Relaxed structures: NdFe2Si2

Films of NdFe2Si2 with (101) faces were cut to different thicknesses. Each has the bulk's composition, and bare surfaces. The in-plane lattice was held at the bulk's, and all atoms relaxed.

NdFe2Si2 (I4/mmm), spin-polarized, relaxed in PBEsol:
{"group": "I4/mmm", "cell": {"a": 3.961, "c": 9.459}, "sites": [["Fe", "4d", 0, 0.5, 0.25], ["Nd", "2a", 0, 0, 0], ["Si", "4e", 0, 0, 0.364]]}

The (101) surface of NdFe2Si2 (I4/mmm), 3.7 Å film, spin-polarized, relaxed in PBEsol:
5
Lattice="3.9608 0 0 -1.9804 5.1276 0 0 0 15.66" pbc="T T F"
Si 1.98 0.509 6.29
Fe 0 1.068 7.144
Nd 1.98 3.598 7.83
Fe 1.98 1.001 8.516
Si 0 1.559 9.37

The (101) surface of NdFe2Si2 (I4/mmm), 7.3 Å film, spin-polarized, relaxed in PBEsol:
10
Lattice="3.9608 0 0 -1.9804 5.1276 0 0 0 19.3134" pbc="T T F"
Si 1.98 0.46 6.418
Fe 0 0.892 7.256
Nd 1.98 3.399 7.64
Fe 1.98 0.666 8.735
Si 0 1.704 9.335
Si 0 3.962 9.978
Fe 1.98 5 10.579
Nd 1.98 2.267 11.674
Fe 0 4.774 12.057
Si 0 0.078 12.896
